Tetragonal Ga4Fe4N from first principles

Ga4Fe4N was built from Fe8N (I4/mmm) by replacing 50% of the Fe by Ga in an ordered pattern.

VASP relaxed the cell in PBEsol, with PBE PAW potentials (N, Fe, Ga_d), a 520 eV cutoff, Gaussian smearing of 0.1 eV. That geometry also served for r2SCAN (VASP) and OFR2 (VASP). A copy was also relaxed with the machine-learned potential SevenNet-0.

Computing times, on virtual CPUs of a shared AMD EPYC server
Method | k-points | One run
PBEsol (VASP) | 8×8×8 | not given
r2SCAN (VASP) | 8×8×8 | not given
OFR2 (VASP) | 8×8×8 | not given
SevenNet-0 | n/a | under 1 s on 1 CPU
PBEsol+DMFT (w2dynamics) | 10×10×10 | 13 min on 8 CPUs
One run is the wall time to compute the 9-atom cell from scratch, at fixed geometry with those k-points, plus any analysis of its bands, orbitals and charges, which differs between methods. DMFT's k-points and times are for primitive cells, which can have fewer atoms, and one run covers its bands and all the iterations of its loop.

OFR2 is an orbital-free form of r2SCAN, made for metals, which takes the density's Laplacian in place of the kinetic energy density. The density of states is a broadened average over interpolated bands, and can be 20% or more from the value at the Fermi level itself. Bulk Ga4Fe4N was computed with parallel spins. At its relaxed geometry under PBEsol, one antiparallel start ends within 15 meV per magnetic atom, so the true order is left open.

Property | Method and value
Formation energy (eV/atom) | PBEsol gives 0.092, SevenNet-0 gives 0.021
Spin moment per atom (μB) | PBEsol gives 0.25, r2SCAN gives 0.65, OFR2 gives 0.28
Volume per atom (Å³) | PBEsol gives 11.75, SevenNet-0 gives 12.35
Density of states within 0.4 eV of E_F (states/eV per atom) | PBEsol gives 0.92, r2SCAN gives 0.69, OFR2 gives 0.82

It has no band gap in PBEsol, and the states at the Fermi level are mainly Fe d. Dynamical mean-field theory (PBEsol+DMFT in w2dynamics; U = 7.2 eV and J = 0.82 eV on Fe d; a static U of 6 eV on N p) describes the paramagnet at 600 K. Such results depend on U and J, and some true Mott insulators stay metals. The paramagnet is a metal whose quasiparticles are damped, so its mass enhancement is rough. It has a mass enhancement of 2.2 and unscreened d moments of up to 1.1 μB.

At 0 K, SevenNet-0 finds it unstable, with imaginary vibration at the zone centre (down to 63i cm⁻¹). In PBEsol it is unstable against its elements.

data_Ga4Fe4N
_symmetry_space_group_name_H-M 'I4/mmm'
_symmetry_Int_Tables_number 139
_cell_length_a 5.872
_cell_length_b 5.872
_cell_length_c 6.133
_cell_angle_alpha 90
_cell_angle_beta 90
_cell_angle_gamma 90
loop_
_atom_site_label
_atom_site_fract_x
_atom_site_fract_y
_atom_site_fract_z
N1 0 0 0
Fe1 0 0.5 0.25
Fe2 0 0 0.2769
Ga1 0.2587 0.2587 0